Relaxed structures: Si3N4

In Si3N4, every N atom was replaced by P or As. Each began in the structure of Si3N4, and the atoms and the lattice relaxed within its symmetry.

Si3N4 (I-43d), relaxed in AM05 (Quantum ESPRESSO):
{"group": "I-43d", "cell": {"a": 6.468}, "sites": [["N", "16c", 0.0308, 0.0308, 0.0308], ["Si", "12b", 0, 0.25, 0.875]]}

Si3P4 (I-43d), relaxed in AM05 (Quantum ESPRESSO):
{"group": "I-43d", "cell": {"a": 7.964}, "sites": [["P", "16c", 0.0102, 0.4898, 0.5102], ["Si", "12b", 0, 0.25, 0.875]]}

Si3P4 (I-43d), relaxed in LDA (SIESTA):
{"group": "I-43d", "cell": {"a": 7.921}, "sites": [["P", "16c", 0.0122, 0.4878, 0.5122], ["Si", "12b", 0, 0.25, 0.875]]}

Si3As4 (I-43d), relaxed in AM05 (Quantum ESPRESSO):
{"group": "I-43d", "cell": {"a": 8.323}, "sites": [["As", "16c", 0.0167, 0.4833, 0.5167], ["Si", "12b", 0, 0.25, 0.875]]}

Si3As4 (I-43d), relaxed in LAK (VASP):
{"group": "I-43d", "cell": {"a": 8.552}, "sites": [["As", "16c", 0.0055, 0.4945, 0.5055], ["Si", "12b", 0, 0.25, 0.875]]}

Si3As4 (I-43d), relaxed in LDA (SIESTA):
{"group": "I-43d", "cell": {"a": 8.278}, "sites": [["As", "16c", 0.0183, 0.4817, 0.5183], ["Si", "12b", 0, 0.25, 0.875]]}
